Relaxed structures: RbSnSe2S

In RbSnSe2S, one Se atom in 12 (5-fold site) was replaced by P or Cl. All runs used one cell of 30 atoms, in which the atoms and the lattice relaxed.

RbSnSe2S (P-1), relaxed in PBEsol:
{"group": "P-1", "cell": {"a": 6.872, "b": 7.079, "c": 7.868, "alpha": 101.49, "beta": 114.56, "gamma": 105.93}, "sites": [["Rb", "2i", 0.2448, 0.1866, 0.3607], ["S", "2i", 0.2254, 0.6897, 0.2319], ["Se", "2i", 0.1943, 0.6212, 0.6314], ["Se", "2i", 0.3294, 0.1971, 0.9236], ["Sn", "2i", 0.2179, 0.5102, 0.9303]]}

P substituting for Se (5-fold site) in RbSnSe2S (P-1), 1 in 12, spin-polarized, relaxed in r2SCAN:
30
Lattice="4.8252 6.8083 0.1194 5.3373 -4.1813 -7.0364 -10.6954 2.5368 -6.5051" pbc="T T T"
Se -1.71 -0.011 -11.008
Rb -0.281 5.414 -10.914
Se -0.431 1.009 -9.252
Rb 3.094 2.243 -9.264
P -7.533 1.125 -9.201
Rb -3.891 2.295 -9.128
S 3.806 -1.508 -8.447
S 1.741 5.247 -8.156
S -5.3 5.26 -8.044
Sn 5.977 -0.577 -7.418
Se -1.688 4.289 -7.265
Sn -0.956 -0.555 -7.245
Se 5.278 4.151 -7.239
Sn -3.126 6.385 -7.104
Se -8.625 4.055 -6.966
Sn 2.563 -1.158 -6.386
Se 8.064 1.04 -6.43
Se 1.155 0.933 -6.182
Se -5.776 1.049 -6.17
Sn 0.412 5.74 -6.176
Sn -6.507 5.689 -6.001
S 4.734 -0.165 -5.375
S -2.257 -0.09 -5.25
S -4.34 6.654 -5.004
Rb 3.356 2.853 -4.274
Rb -3.586 2.975 -4.239
Se -0.093 4.149 -4.18
Se 7.03 4.125 -4.13
Rb -0.279 -0.3 -2.476
Se 1.177 5.142 -2.403

P substituting for Se (5-fold site) in RbSnSe2S (P-1), 1 in 12, spin-polarized, relaxed in PBEsol:
30
Lattice="4.877 6.6778 0.1139 5.2458 -3.9911 -6.9643 -10.576 2.3261 -6.4303" pbc="T T T"
Se -1.713 -0.034 -10.897
Rb -0.228 5.289 -10.79
Se -0.396 1.002 -9.159
Rb 3.107 2.199 -9.151
P -7.446 1.066 -9.117
Rb -3.828 2.17 -8.997
S 3.77 -1.391 -8.409
S 1.806 5.169 -8.124
S -5.185 5.118 -8.012
Sn 5.933 -0.526 -7.335
Sn -0.945 -0.555 -7.165
Se 5.343 4.016 -7.179
Se -1.584 4.111 -7.194
Sn -3.012 6.22 -7.025
Se -8.426 3.711 -6.851
Se 7.948 1.202 -6.398
Sn 2.529 -1.122 -6.328
Se -5.754 1.046 -6.103
Se 1.128 0.979 -6.123
Sn 0.481 5.593 -6.119
Sn -6.373 5.468 -5.941
S 4.702 -0.193 -5.262
S -2.241 -0.165 -5.145
S -4.222 6.394 -4.904
Rb 3.374 2.813 -4.27
Rb -3.513 2.862 -4.211
Se -0.05 4.008 -4.138
Se 7.002 4.087 -4.058
Rb -0.274 -0.334 -2.431
Se 1.269 4.992 -2.375

P substituting for Se (5-fold site) in RbSnSe2S (P-1), 1 in 12, spin-polarized, relaxed in r2SCAN+D3(BJ):
30
Lattice="4.7792 6.284 0.2343 5.4071 -4.0574 -7.3857 -10.5448 2.1962 -6.45" pbc="T T T"
Se -1.528 -0.413 -11.195
Rb -0.174 4.663 -10.961
Rb 3.208 1.899 -9.566
Se -0.304 0.787 -9.526
P -7.38 0.912 -9.364
Rb -3.734 1.914 -9.304
S 3.847 -1.565 -8.69
S 1.769 4.687 -8.201
S -5.228 4.707 -7.996
Sn 6.045 -0.687 -7.677
Sn -0.846 -0.652 -7.421
Se 5.314 3.508 -7.29
Se -1.61 3.64 -7.2
Sn -3.017 5.763 -7.065
Se -8.506 3.457 -6.834
Se 8.116 0.9 -6.73
Sn 2.631 -1.275 -6.605
Se 1.251 0.84 -6.432
Se -5.634 0.945 -6.305
Sn 0.478 5.092 -6.177
Sn -6.401 5.061 -5.922
S 4.828 -0.352 -5.601
S -2.108 -0.277 -5.383
S -4.206 5.985 -4.947
Rb 3.38 2.495 -4.287
Rb -3.519 2.57 -4.115
Se -0.039 3.625 -4.084
Se 7.02 3.609 -4.146
Rb -0.212 -0.293 -2.6
Se 1.18 4.801 -2.398

Cl substituting for Se (5-fold site) in RbSnSe2S (P-1), 1 in 12, relaxed in r2SCAN:
30
Lattice="4.8814 6.755 0.1605 5.277 -4.1097 -7.2 -10.6451 2.3807 -6.6726" pbc="T T T"
Se -1.647 -0.15 -11.325
Rb -0.352 5.361 -11.121
Se -0.379 0.83 -9.558
Rb 2.965 2.201 -9.544
Cl -7.472 0.776 -9.395
Rb -3.899 2.048 -9.164
S 3.737 -1.334 -8.535
S 1.781 5.215 -8.366
S -5.061 5.26 -8.25
Sn 6.069 -0.369 -7.573
Sn -0.999 -0.555 -7.379
Se -1.563 4.033 -7.398
Se -8.485 3.973 -7.27
Se 5.082 3.83 -7.092
Sn -2.931 6.154 -7.132
Se 8.16 1.138 -6.578
Sn 2.79 -0.762 -6.417
Se 1.129 1.108 -6.433
Se -5.779 0.858 -6.262
Sn 0.529 5.504 -6.273
Sn -6.376 5.502 -6.182
S -2.262 -0.223 -5.294
S 4.868 -0.133 -5.346
Se 6.37 4.087 -5.123
S -4.245 6.485 -5.097
Rb -3.486 2.808 -4.317
Se -0.041 4.052 -4.162
Rb 3.216 2.753 -4.05
Rb -0.14 -0.349 -2.546
Se 1.12 5.288 -2.5

Cl substituting for Se (5-fold site) in RbSnSe2S (P-1), 1 in 12, relaxed in PBEsol:
30
Lattice="4.9512 6.7641 0.1693 5.1209 -3.9618 -7.0125 -10.5184 2.1712 -6.5661" pbc="T T T"
Se -1.704 -0.178 -11.058
Rb -0.34 5.292 -10.882
Cl -7.422 0.65 -9.291
Se -0.397 0.855 -9.331
Rb 2.914 2.22 -9.271
Rb -3.853 1.972 -8.96
S 3.677 -1.245 -8.372
S 1.843 5.212 -8.234
S -4.94 5.136 -8.143
Sn 5.967 -0.298 -7.388
Se -1.434 3.915 -7.256
Sn -1.006 -0.613 -7.229
Se -8.271 3.703 -7.135
Se 5.27 3.848 -6.956
Sn -2.83 6.032 -6.985
Se 7.976 1.32 -6.401
Sn 2.703 -0.667 -6.252
Se 1.012 1.185 -6.29
Se -5.806 0.81 -6.118
Sn -6.249 5.34 -6.068
Sn 0.582 5.467 -6.14
S 4.783 -0.005 -5.186
S -2.282 -0.309 -5.143
Se 6.422 4.19 -4.895
S -4.149 6.28 -4.92
Rb -3.41 2.736 -4.271
Se -0.015 4.001 -4.062
Rb 3.229 2.831 -4.014
Rb -0.153 -0.345 -2.462
Se 1.187 5.265 -2.426

Cl substituting for Se (5-fold site) in RbSnSe2S (P-1), 1 in 12, relaxed in r2SCAN+D3(BJ):
30
Lattice="4.7883 6.1256 0.2761 5.4308 -4.0253 -7.5607 -10.5539 2.1236 -6.5939" pbc="T T T"
Se -1.488 -0.549 -11.479
Rb -0.264 4.455 -11.066
Rb 3.191 1.836 -9.9
Se -0.201 0.563 -9.804
Cl -7.372 0.746 -9.509
Rb -3.761 1.74 -9.378
S 3.798 -1.456 -8.802
S 1.782 4.547 -8.392
S -5.052 4.689 -8.17
Sn 6.171 -0.454 -7.804
Sn -0.859 -0.672 -7.553
Se -1.558 3.406 -7.355
Se 5.026 3.047 -7.128
Se -8.496 3.487 -7.064
Sn -2.896 5.544 -7.086
Se 8.375 0.908 -6.908
Sn 2.904 -0.955 -6.66
Se 1.266 0.945 -6.704
Se -5.597 0.816 -6.42
Sn 0.567 4.794 -6.28
Sn -6.346 4.872 -6.085
S 4.973 -0.436 -5.53
S -2.075 -0.381 -5.447
Se 6.321 3.355 -5.179
S -4.155 5.768 -5.013
Rb -3.481 2.411 -4.165
Se -0.019 3.492 -4.069
Rb 3.192 2.21 -3.979
Rb -0.106 -0.266 -2.69
Se 1.137 4.896 -2.559
